WPtO4 (Cmmm)

WPtO4 was built from IrPtO4 (Cmmm; itself made from IrO2 by substitution) by replacing Ir by W.

How was it computed?
The geometry is from PBEsol (VASP, 520 eV cutoff) under symmetry constraints. Values from the machine-learned potential SevenNet-0 follow a separate relaxation.

Computing times, on virtual CPUs of a shared server
Method | k-points | One run
PBEsol (VASP) | 8×8×11 | 1.8 min on 1 CPU
LAK (VASP) | 8×8×11 | 3.2 min on 2 CPUs
SevenNet-0 | n/a | under 1 s on 1 CPU
One run is the wall time to compute the 6-atom cell from scratch, at fixed geometry with those k-points, plus any analysis of its bands, orbitals and charges, which differs between methods.

The density of states is a broadened average over interpolated bands, and can be 20% or more from the value at the Fermi level itself.

Where are the atoms?
The crystal is orthorhombic (Cmmm). Its primitive cell in POSCAR format:
WPtO4
1.0
3.4023 -3.294 0
3.4023 3.294 0
0 0 3.0179
O W Pt
4 1 1
Direct
0.2901 0.7099 0
0.8052 0.8052 0.5
0.7099 0.2901 0
0.1948 0.1948 0.5
0 0 0
0.5 0.5 0.5

What is known of its stability?
At 0 K, SevenNet-0 finds no imaginary vibration in a supercell of 48 atoms.

What does the calculation predict?
Property | Method and value
Formation energy (eV/atom) | PBEsol gives −1.339
Volume per atom (Å³) | PBEsol gives 11.27, SevenNet-0 gives 11.80
Bulk modulus (GPa) | SevenNet-0 gives 237
Density of states at E_F (states/eV per atom) | PBEsol gives 0.39

It has no band gap in PBEsol, and the states at the Fermi level are mainly Pt d and W d. Local-orbital vdW-DF in the program SIESTA has no result, as it relaxes the crystal to another structure.